Relaxed structures from a DFT study of Pt on In's site in In2O3 (Ia-3); S6-symmetric In site

They can include metastable forms, forms that only their symmetry keeps from distorting, and reference structures, such as a clean host or a free molecule. Many lattices were held, and may come from another functional.

A supercell with the defect (31 In, 48 O and 1 Pt atoms, charge +1), relaxed in r2SCAN:
80
Lattice="0 0 -10.1756 0 10.1756 0 10.1756 0 0" pbc="T T T"
In 7.633 2.197 -10.161
In 2.534 2.883 -10.154
O 8.854 8.892 -9.283
O 3.67 1.348 -9.22
O 6.524 3.749 -9.199
O 1.428 6.45 -9.201
O 9.284 1.321 -8.892
O 1.284 9.283 -8.854
O 0.956 3.669 -8.827
O 8.825 6.106 -8.76
O 6.059 6.536 -8.842
O 4.07 8.76 -8.824
O 6.45 0.975 -8.748
O 3.739 4.118 -8.745
In 5.093 2.555 -7.97
In 0.015 7.633 -7.979
In 2.883 0.022 -7.641
In 2.206 5.093 -7.62
In 7.29 5.105 -7.631
In 7.979 10.161 -7.633
In 0.022 2.534 -7.293
In 5.07 7.631 -7.289
O 1.348 0.955 -6.506
O 8.842 4.116 -6.536
O 3.742 6.064 -6.508
O 9.201 8.748 -6.45
O 6.426 9.199 -6.524
O 4.118 1.43 -6.437
O 6.064 3.667 -6.433
O 0.976 6.524 -6.426
O 8.76 1.351 -6.106
O 1.43 3.739 -6.058
O 6.508 6.433 -6.064
O 3.64 8.842 -6.059
In 0 0 -5.088
In 5.088 0 -5.088
In 2.555 2.205 -5.082
In 7.631 2.886 -5.105
In 0 5.088 -5.088
In 5.088 5.088 -5.088
In 2.544 7.289 -5.07
In 7.621 7.97 -5.093
O 6.536 1.333 -4.116
O 3.667 3.742 -4.111
O 8.746 6.436 -4.118
O 1.416 8.824 -4.069
O 3.75 0.976 -3.651
O 0.975 1.427 -3.725
O 9.2 3.651 -3.749
O 6.433 4.111 -3.667
O 4.112 6.508 -3.742
O 6.058 8.745 -3.739
O 8.827 9.22 -3.669
O 1.333 6.059 -3.64
In 5.105 2.544 -2.886
In 10.154 7.641 -2.883
In 7.97 5.082 -2.555
In 2.197 0.015 -2.542
In 2.886 5.07 -2.544
In 7.293 10.153 -2.534
In 10.161 2.542 -2.197
In 5.082 7.62 -2.206
O 6.106 1.415 -1.351
O 1.351 4.069 -1.416
O 6.437 6.057 -1.43
O 3.725 9.201 -1.428
O 8.892 0.892 -1.321
O 4.116 3.639 -1.333
O 9.22 6.506 -1.348
O 0.892 8.854 -1.283
O 8.748 3.725 -0.975
O 3.651 6.426 -0.976
O 6.506 8.827 -0.955
O 1.322 1.283 -0.892
Pt 0 0 0
In 5.088 0 0
In 0 5.088 0
In 5.088 5.088 0
In 7.641 7.292 -0.022
In 2.542 7.979 -0.015

A supercell with the defect (63 In, 96 O and 1 Pt atoms, charge +1), relaxed in r2SCAN:
160
Lattice="-10.1756 -10.1756 0 -10.1756 0 -10.1756 0 -10.1756 -10.1756" pbc="T T T"
O -11.495 -11.461 -19.459
O -14.282 -13.823 -19.016
O -16.613 -16.235 -18.921
In -13.062 -15.253 -17.811
In -12.37 -10.194 -17.808
In -15.271 -12.723 -17.463
In -10.154 -7.645 -17.467
O -16.611 -14.29 -16.688
O -13.918 -11.153 -16.697
O -8.83 -9.222 -16.696
O -16.236 -18.921 -16.614
O -14.289 -16.687 -16.611
O -11.151 -11.608 -16.633
O -11.594 -8.829 -16.281
O -18.921 -16.613 -16.236
O -13.841 -13.921 -16.237
In -12.723 -17.463 -15.271
In -15.267 -15.267 -15.267
In -17.811 -13.062 -15.253
In -12.725 -12.383 -15.264
In -10.175 -10.182 -15.266
In -7.626 -7.977 -15.259
O -13.823 -19.016 -14.282
O -16.688 -16.611 -14.29
O -11.601 -13.921 -14.294
O -8.753 -11.524 -14.292
O -13.829 -8.834 -14.303
O -11.153 -16.697 -13.919
O -16.237 -13.841 -13.921
O -14.294 -11.601 -13.92
O -11.522 -11.148 -13.852
O -9.206 -8.754 -13.927
O -11.144 -6.517 -13.926
O -13.921 -16.237 -13.841
O -19.016 -14.282 -13.823
O -8.834 -14.303 -13.829
O -6.426 -9.207 -13.834
In -15.253 -17.811 -13.062
In -10.176 -12.723 -13.062
In -17.463 -15.271 -12.723
In -12.383 -15.264 -12.725
In -13.062 -10.176 -12.723
In -7.973 -10.179 -12.718
In -2.884 -10.197 -12.706
In -12.374 -5.093 -12.725
In -10.194 -17.808 -12.37
In -15.264 -12.725 -12.383
In -5.093 -12.725 -12.375
In -10.172 -7.633 -12.378
O -8.828 -16.28 -11.595
O -13.92 -14.294 -11.601
O -16.634 -11.151 -11.608
O -6.424 -11.146 -11.597
O -11.519 -9.204 -11.605
O -8.827 -6.059 -11.599
O -11.461 -19.459 -11.495
O -11.148 -13.852 -11.522
O -9.204 -11.605 -11.519
O -19.459 -11.494 -11.461
O -14.292 -8.753 -11.524
O -4.071 -8.757 -11.523
O -6.048 -6.522 -11.518
O -11.13 -3.655 -11.522
O -11.608 -16.634 -11.151
O -16.697 -13.919 -11.153
O -6.517 -13.926 -11.145
O -13.852 -11.522 -11.148
O -3.655 -11.521 -11.13
O -8.747 -8.832 -11.147
O -11.597 -6.425 -11.146
In -7.645 -17.467 -10.154
In -10.182 -15.266 -10.175
In -12.723 -13.062 -10.176
In -17.808 -12.37 -10.194
In -7.633 -12.378 -10.172
In -15.266 -10.175 -10.182
In -10.176 -10.176 -10.176
In -5.085 -10.176 -10.169
In -12.719 -7.973 -10.179
In -2.544 -7.981 -10.158
In -7.628 -7.289 -10.176
In -10.169 -5.085 -10.176
In -5.088 -5.088 -10.176
In -12.706 -2.884 -10.197
O -8.754 -13.927 -9.205
O -11.605 -11.519 -9.204
O -16.696 -8.83 -9.222
O -6.499 -8.829 -9.203
O -13.834 -6.425 -9.207
O -3.655 -6.433 -9.198
O -8.743 -3.718 -9.201
O -0.892 -8.857 -8.89
O -8.891 -0.893 -8.856
O -9.221 -16.696 -8.83
O -11.524 -14.292 -8.753
O -14.303 -13.829 -8.834
O -16.28 -11.594 -8.829
O -6.059 -11.599 -8.827
O -13.927 -9.205 -8.754
O -11.147 -8.747 -8.832
O -9.203 -6.499 -8.829
O -6.431 -6.057 -8.75
O -11.523 -4.071 -8.757
O -8.832 -11.147 -8.746
O -3.718 -9.2 -8.743
In -10.179 -12.719 -7.974
In -15.259 -7.626 -7.977
In -5.087 -7.626 -7.968
In -10.158 -2.544 -7.981
In -7.977 -15.259 -7.626
In -17.467 -10.154 -7.645
In -12.378 -10.172 -7.633
In -7.289 -10.176 -7.628
In -7.968 -5.087 -7.626
In -2.888 -5.081 -7.628
In -10.176 -7.628 -7.29
In -5.098 -2.54 -7.289
O -13.926 -11.145 -6.517
O -8.829 -9.203 -6.499
O -1.335 -6.069 -6.528
O -11.517 -6.048 -6.522
O -6.431 -4.114 -6.51
O -9.207 -13.834 -6.425
O -11.146 -11.598 -6.425
O -6.057 -8.751 -6.431
O -4.114 -6.51 -6.431
O -9.198 -3.654 -6.433
O -11.599 -8.827 -6.059
O -8.75 -6.431 -6.057
O -3.664 -3.74 -6.062
O -6.528 -1.336 -6.069
O -6.522 -11.518 -6.048
In -12.725 -12.374 -5.093
In -10.176 -10.169 -5.085
In -5.088 -10.176 -5.088
In -7.626 -7.968 -5.087
In -2.54 -7.289 -5.098
In -10.176 -5.088 -5.088
In -5.085 -5.085 -5.085
In 0 -5.088 -5.088
In -7.628 -2.888 -5.081
In -5.088 0 -5.088
O -8.757 -11.523 -4.071
O -6.51 -6.431 -4.114
O -1.431 -3.738 -4.116
O -11.521 -11.13 -3.655
O -6.433 -9.198 -3.654
O -9.201 -8.743 -3.718
O -3.74 -6.062 -3.664
O -6.062 -3.664 -3.741
O -4.115 -1.43 -3.738
In -10.198 -12.706 -2.884
In -5.081 -7.628 -2.888
In -7.981 -10.158 -2.544
In -7.289 -5.098 -2.54
O -3.738 -4.116 -1.43
O -6.069 -6.528 -1.335
O -8.857 -8.891 -0.892
In -5.088 -5.088 0
Pt 0 0 0

A supercell with the defect (31 In, 48 O and 1 Pt atoms, charge +1), relaxed in HSE06:
80
Lattice="0 0 -10.1514 0 10.1514 0 10.1514 0 0" pbc="T T T"
In 7.617 2.187 -10.138
In 2.528 2.877 -10.128
O 8.838 8.877 -9.269
O 3.664 1.347 -9.196
O 6.509 3.738 -9.176
O 1.422 6.439 -9.178
O 9.269 1.313 -8.877
O 0.955 3.664 -8.804
O 6.046 6.519 -8.821
O 4.056 8.742 -8.802
O 1.275 9.269 -8.838
O 6.439 0.973 -8.729
O 3.729 4.107 -8.726
O 8.802 6.095 -8.742
In 5.083 2.549 -7.952
In 0.014 7.617 -7.964
In 2.877 0.023 -7.623
In 2.199 5.083 -7.602
In 7.271 5.093 -7.613
In 7.964 10.138 -7.617
In 0.024 2.528 -7.274
In 5.059 7.614 -7.271
O 1.347 0.955 -6.487
O 8.821 4.105 -6.519
O 3.733 6.052 -6.492
O 6.413 9.176 -6.509
O 4.107 1.426 -6.422
O 6.052 3.66 -6.418
O 0.975 6.509 -6.413
O 9.178 8.729 -6.439
O 8.742 1.349 -6.095
O 6.492 6.418 -6.052
O 1.426 3.729 -6.044
O 3.632 8.821 -6.046
In 0 0 -5.076
In 5.076 0 -5.076
In 2.549 2.199 -5.069
In 7.614 2.88 -5.093
In 0 5.076 -5.076
In 5.076 5.076 -5.076
In 2.538 7.271 -5.059
In 7.602 7.952 -5.082
O 6.519 1.331 -4.105
O 3.66 3.733 -4.1
O 8.726 6.422 -4.107
O 1.41 8.802 -4.056
O 0.973 1.422 -3.712
O 9.177 3.642 -3.738
O 6.418 4.1 -3.66
O 4.1 6.492 -3.733
O 6.044 8.726 -3.729
O 8.804 9.196 -3.664
O 3.738 0.975 -3.642
O 1.331 6.046 -3.632
In 5.093 2.538 -2.88
In 10.128 7.623 -2.877
In 2.187 0.014 -2.535
In 2.88 5.059 -2.538
In 7.952 5.069 -2.549
In 7.274 10.128 -2.528
In 10.138 2.535 -2.187
In 5.069 7.602 -2.199
O 1.349 4.056 -1.41
O 6.422 6.044 -1.426
O 3.712 9.178 -1.422
O 8.877 0.883 -1.313
O 6.095 1.41 -1.349
O 4.105 3.632 -1.331
O 9.196 6.487 -1.347
O 0.883 8.838 -1.275
O 8.729 3.712 -0.973
O 3.642 6.413 -0.975
O 6.487 8.804 -0.955
O 1.313 1.275 -0.883
Pt 0 0 0
In 5.076 0 0
In 0 5.076 0
In 5.076 5.076 0
In 7.623 7.274 -0.024
In 2.535 7.964 -0.014

A supercell with the defect (31 In, 48 O and 1 Pt atoms, charge +1), relaxed in PBEsol:
80
Lattice="0 0 -10.1698 0 10.1698 0 10.1698 0 0" pbc="T T T"
In 7.63 2.193 -10.153
In 2.532 2.882 -10.148
O 8.86 8.891 -9.284
O 3.669 1.348 -9.214
O 6.519 3.747 -9.193
O 1.427 6.445 -9.195
O 9.284 1.31 -8.891
O 1.278 9.284 -8.86
O 0.956 3.669 -8.822
O 8.819 6.106 -8.756
O 6.058 6.531 -8.837
O 4.064 8.756 -8.819
O 6.445 0.975 -8.743
O 3.736 4.114 -8.742
In 5.09 2.554 -7.967
In 0.017 7.63 -7.977
In 2.882 0.022 -7.638
In 2.203 5.09 -7.616
In 7.284 5.103 -7.627
In 7.977 10.153 -7.63
In 0.022 2.532 -7.288
In 5.067 7.627 -7.284
O 1.348 0.955 -6.501
O 8.837 4.112 -6.531
O 3.74 6.062 -6.503
O 6.423 9.193 -6.519
O 4.114 1.428 -6.433
O 6.062 3.667 -6.43
O 0.977 6.519 -6.423
O 9.195 8.743 -6.445
O 8.757 1.35 -6.106
O 1.428 3.736 -6.056
O 6.503 6.43 -6.062
O 3.639 8.837 -6.058
In 0 0 -5.085
In 5.085 0 -5.085
In 2.554 2.203 -5.079
In 7.627 2.886 -5.103
In 0 5.085 -5.085
In 5.085 5.085 -5.085
In 2.543 7.284 -5.067
In 7.616 7.967 -5.09
O 6.531 1.332 -4.112
O 3.667 3.74 -4.108
O 8.742 6.433 -4.114
O 1.413 8.819 -4.064
O 3.747 0.977 -3.651
O 0.975 1.427 -3.724
O 9.193 3.651 -3.747
O 6.43 4.108 -3.667
O 4.108 6.503 -3.74
O 6.056 8.742 -3.736
O 8.822 9.214 -3.669
O 1.332 6.058 -3.639
In 5.103 2.543 -2.886
In 10.148 7.638 -2.882
In 7.967 5.079 -2.554
In 2.193 0.017 -2.539
In 2.886 5.067 -2.543
In 7.288 10.148 -2.532
In 10.153 2.539 -2.193
In 5.079 7.616 -2.203
O 6.106 1.413 -1.35
O 1.35 4.064 -1.413
O 6.433 6.056 -1.428
O 3.724 9.195 -1.427
O 8.891 0.886 -1.31
O 4.112 3.639 -1.332
O 9.214 6.501 -1.348
O 0.886 8.86 -1.278
O 8.743 3.724 -0.975
O 3.651 6.423 -0.977
O 6.501 8.822 -0.955
O 1.31 1.278 -0.886
Pt 0 0 0
In 5.085 0 0
In 0 5.085 0
In 5.085 5.085 0
In 7.638 7.288 -0.022
In 2.539 7.977 -0.017
